Computed properties of Pt2Pd3NiSi3 (Pm)

The starting structure is that of Pt2Si (P-62m), with 1/2 of the Pt replaced by Pd and 1/6 of the Pt replaced by Ni in one ordered arrangement.

Structure relaxed by PBEsol in the program VASP. Relaxed separately: the machine-learned potential PET-OMat-S.

Computing times, on virtual CPUs of a shared server
Method | k-points | One run
PBEsol (VASP) | 6×10×6 | 3.3 min on 2 CPUs
r2SCAN+rVV10 (VASP) | 6×10×6 | 5.8 min on 8 CPUs
PET-OMat-S | n/a | under 1 s on 1 CPU
One run is the wall time to compute the 9-atom cell from scratch, at fixed geometry with those k-points, plus any analysis of its bands, orbitals and charges, which differs between methods.

The density of states is a broadened average over interpolated bands, and can be 20% or more from the value at the Fermi level itself. The properties listed below are for a state with no moment on Ni.

The crystal is monoclinic (Pm). Its primitive cell in extended XYZ format, in Å:
9
Lattice="6.3599 0 0.0577 0 3.4503 0 -3.1295 0 5.5892" pbc="T T T"
Si 0.073 0 3.76
Si 3.182 0 1.946
Si -3.099 1.725 5.58
Ni -0.658 1.725 5.522
Pd 5.142 1.725 2.22
Pd 0.9 0 1.462
Pd 4.602 0 0.092
Pt 1.902 1.725 3.474
Pt -2.251 0 4.12

Property | Method and value
Formation energy (eV/atom) | PBEsol gives −0.679, PET-OMat-S gives −0.623
Volume per atom (Å³) | PBEsol gives 13.70, PET-OMat-S gives 14.17
Bulk modulus (GPa) | PET-OMat-S gives 182
Density of states at E_F (states/eV per atom) | PBEsol gives 0.21

It has no band gap in PBEsol.

At 0 K, PET-OMat-S finds a vibration that is very soft or unstable.